Computed properties of VCrIr3Mn3 (P-6m2)

VCrIr3Mn3 was built from Cr2Ir3Co3 (P-6m2) by replacing 50% of the Cr by V in an ordered pattern, then replacing Co by Mn.

Structure relaxed by r2SCAN in our DFT code. Relaxed separately: the hybrid HSE06 (our DFT code) and PBEsol (our DFT code).

Computing times, on virtual CPUs of a shared AMD EPYC server
Method | k-points | One run
r2SCAN (our DFT code) | 9×9×9 | 80 s on 1 CPU
PBEsol (our DFT code) | 9×9×9 | 49 s on 1 CPU
LAK (VASP) | 9×9×9 | not given
HISS (our DFT code) | 7×7×7 | 58 s on 6 CPUs
HSE06 (our DFT code) | 7×7×7 | 56 s on 6 CPUs
PBEsol+DMFT (w2dynamics) | 12×10×10 | not given
One run is the wall time to compute the 8-atom cell from scratch, at fixed geometry with those k-points, plus any analysis of its bands, orbitals and charges, which differs between methods. DMFT's k-points and times are for primitive cells, which can have fewer atoms, and one run covers its bands and all the iterations of its loop.

The properties listed below are for a state with no moment on Cr or Mn. The formation energy's elemental references include antiferromagnetic fcc Mn. HSE06 tends to make a metal's bands too wide and its moments too large, so a GGA is often nearer to measurement. The density of states is a broadened average over interpolated bands, and can be 20% or more from the value at the Fermi level itself. A review of the runs doubts the volume per atom, density of states and formation energy from r2SCAN (our DFT code), LAK (VASP), HISS (our DFT code) and HSE06 (our DFT code), as a missing or small moment may come from starting with too little spin, or none.

data_VCrIr3Mn3
_symmetry_space_group_name_H-M 'P-6m2'
_symmetry_Int_Tables_number 187
_cell_length_a 5.269
_cell_length_b 5.269
_cell_length_c 4.128
_cell_angle_alpha 90
_cell_angle_beta 90
_cell_angle_gamma 120
loop_
_atom_site_label
_atom_site_fract_x
_atom_site_fract_y
_atom_site_fract_z
V1 0.6667 0.3333 0
Cr1 0 0 0.5
Mn1 0.1578 0.3156 0
Ir1 0.0037 0.5019 0.5

Property | r2SCAN | HSE06 | PBEsol
Formation energy (eV/atom) | 0.031 | 0.777 | −0.196
Volume per atom (Å³) | 12.41 | 12.21 | 12.26
Bulk modulus (GPa) | n/a | n/a | 323
Density of states at E_F (states/eV per atom) | 1.28 | 0.96 | 1.29

It has no band gap in r2SCAN. It has none in HISS or HSE06 either. The machine-learned potential MACE-MPA-0 disagrees on the bulk modulus, giving 186 GPa. The hybrid HISS in our DFT code disagrees on the density of states at E_F, giving 0.50 states/eV per atom. Dynamical mean-field theory (PBEsol+DMFT in w2dynamics; U = 4.5 eV and J = 0.7 eV on Cr d; U = 6 eV and J = 0.76 eV on Mn d; U = 4.9 eV and J = 0.64 eV on V d) describes the paramagnet at 600 K. Such results depend on U and J. The paramagnet is a metal whose quasiparticles are damped, so its mass enhancement is rough. It has a mass enhancement of 1.8 and unscreened d moments of up to 1.0 μB.

At 0 K, r2SCAN finds it unstable, with imaginary vibration at the zone centre (down to 65i cm⁻¹), though PBEsol finds no imaginary vibration at the zone centre. In r2SCAN it is unstable against its elements.